Crystal record: Co3BAsO7 (Cm)

The starting structure is that of Zn3BPO7 (Cm), with Zn replaced by Co, and P replaced by As.

Method
VASP relaxed the atoms and the lattice in PBE+U, with PBE PAW potentials (B, O, Co, As), a 520 eV cutoff, Gaussian smearing of 0.05 eV, U = 3.32 eV on Co d and 3×3×5 k-points along the computed cell's own vectors. r2SCAN was run once at that geometry, with no U, from the same starting spins. The spins are collinear and spin–orbit coupling is left out, so no moment has an orbital part. An atom's moment is the part within a sphere round it, so the atoms' moments needn't add up to the cell's. In a test, such moments on V to Ni lay typically 0.2 to 0.4 μB from measured ordered moments. In a test, a search of spin orders like the one below ended with antiparallel spins for three in four known antiferromagnets, and with parallel ones for seven in eight ferromagnets.

Computing times, on virtual CPUs of a shared server
Method | k-points | Work | Runs | Total CPU time
PBE+U (VASP) | 3×3×5 | 1 cell of 24 atoms, relaxed | 7 | 35 h
r2SCAN (VASP) | 3×3×5 | 1 cell of 24 atoms, fixed geometry | 1 | 3.4 h
A total includes any relaxation, mostly from another method's geometry, and further runs for band edges, spin states, other properties or references, whose cells and meshes can differ.

The PBE+U formation energy is against the pure elements, each relaxed by the same method but with no U on Co. It includes the fitted corrections of Wang et al. (2021) that the Materials Project uses: −0.687 eV for each O and −1.638 eV for each Co. In a test on known compounds, such values lay typically 0.05 eV per atom from measured enthalpies, and over 0.18 in one case of ten. It doesn't show whether the crystal is stable against other compounds.

Structure
The crystal is monoclinic (Cm). Its 24-atom cell in extended XYZ format, in Å:
24
Lattice="5.0127 -6.6004 -0.0083 5.0127 6.6004 -0.0083 -2.5205 0 4.3022" pbc="T T T"
B 7.057 2.761 0.359
B 7.057 -2.761 0.359
O 3.412 -3.854 0.566
O 1.118 1.455 3.19
O 4.028 2.746 3.35
O 3.009 -5.16 3.291
O 4.028 -2.746 3.35
O 6.17 -2.852 1.432
O 1.118 -1.455 3.19
O -0.322 0 1.217
O 5.633 0 3.157
O 5.34 0 0.519
O 3.412 3.854 0.566
O 3.009 5.16 3.291
O 3.227 0 2.017
O 6.17 2.852 1.432
Co 2.027 -3.277 3.284
Co 2.027 3.277 3.284
Co 4.506 4.68 2.053
Co 4.79 -1.438 1.969
Co 4.79 1.438 1.969
Co 4.506 -4.68 2.053
As 7.233 0 3.78
As 2.054 0 3.276

Spin moments in μB, in the same order of atoms:
PBE+U: 0.01 −0.01 0.00 −0.06 0.02 −0.02 −0.02 −0.08 0.06 0.00 0.00 0.00 0.00 0.02 0.00 0.08 2.72 −2.72 2.73 −2.73 2.73 −2.73 0.00 0.00
r2SCAN: 0.01 −0.01 0.01 −0.08 0.02 −0.03 −0.02 −0.10 0.08 0.00 0.00 0.00 −0.01 0.03 0.00 0.10 2.68 −2.68 2.69 −2.68 2.68 −2.69 0.00 0.00

Results
Net spin moment of the 24-atom cell: PBE+U gives 0.00 μB, r2SCAN gives 0.00 μB
Formation energy: PBE+U gives −1.772 eV/atom
Volume: PBE+U gives 11.85 Å³ per atom

In PBE+U the state given has antiparallel spins that cancel, and a gap at the computed k-points. Its spins started with sizes of 4 μB on Co. The crystal was first relaxed from a start with parallel spins, and two other patterns of signs were then tried at that geometry. The lower lay 11 meV per atom of Co below the first state, so it was relaxed in its turn and is the one given. The first had parallel spins, with a net moment of 18.00 μB for this cell. An order that wasn't tried may lie lower. The relaxation kept the symmetry of the atoms and their starting spins. Any distortions of under 0.02 Å were then averaged out.